Orthorhombic Sc3BiSe2 from first principles

Sc3BiSe2 was built from Sc3BiTe2 (Immm) by replacing Te by Se.

We optimised the atoms and lattice with plane-wave r2SCAN in VASP, keeping the symmetry. For comparison we relaxed it with PBEsol (VASP) and the machine-learned potential PET-OMAD-S.

Computing times, on virtual CPUs of a shared Intel Xeon server
Method | k-points | One run
r2SCAN (VASP) | 10×10×10 | not given
r2SCAN (GPAW) | 10×10×10 | 13 min on 8 CPUs
PBEsol (VASP) | 10×10×10 | not given
rSCAN (VASP) | 10×10×10 | not given
TASK (VASP) | 10×10×10 | not given
PET-OMAD-S | n/a | under 1 s on 1 CPU
One run is the wall time to compute the 6-atom cell from scratch, at fixed geometry with those k-points, plus any analysis of its bands, orbitals and charges, which differs between methods.

The density of states is a broadened average over interpolated bands, and can be 20% or more from the value at the Fermi level itself.

data_Sc3BiSe2
_symmetry_space_group_name_H-M 'Immm'
_symmetry_Int_Tables_number 71
_cell_length_a 3.987
_cell_length_b 5.703
_cell_length_c 11.981
_cell_angle_alpha 90
_cell_angle_beta 90
_cell_angle_gamma 90
loop_
_atom_site_label
_atom_site_fract_x
_atom_site_fract_y
_atom_site_fract_z
Sc1 0 0.5 0
Sc2 0.5 0 0.1815
Se1 0 0 0.3367
Bi1 0 0 0

At 0 K, PET-OMAD-S finds no imaginary vibration in a supercell of 48 atoms.

Formation energy (eV/atom): r2SCAN gives −1.449, PBEsol gives −1.318, PET-OMAD-S gives −1.347
Volume per atom (Å³): r2SCAN gives 22.70, PBEsol gives 21.85, PET-OMAD-S gives 21.79
Bulk modulus (GPa): PET-OMAD-S gives 75
Density of states at E_F (states/eV per atom): r2SCAN gives 0.55, PBEsol gives 0.53

It has no band gap in r2SCAN, and the states at the Fermi level are mainly Sc d.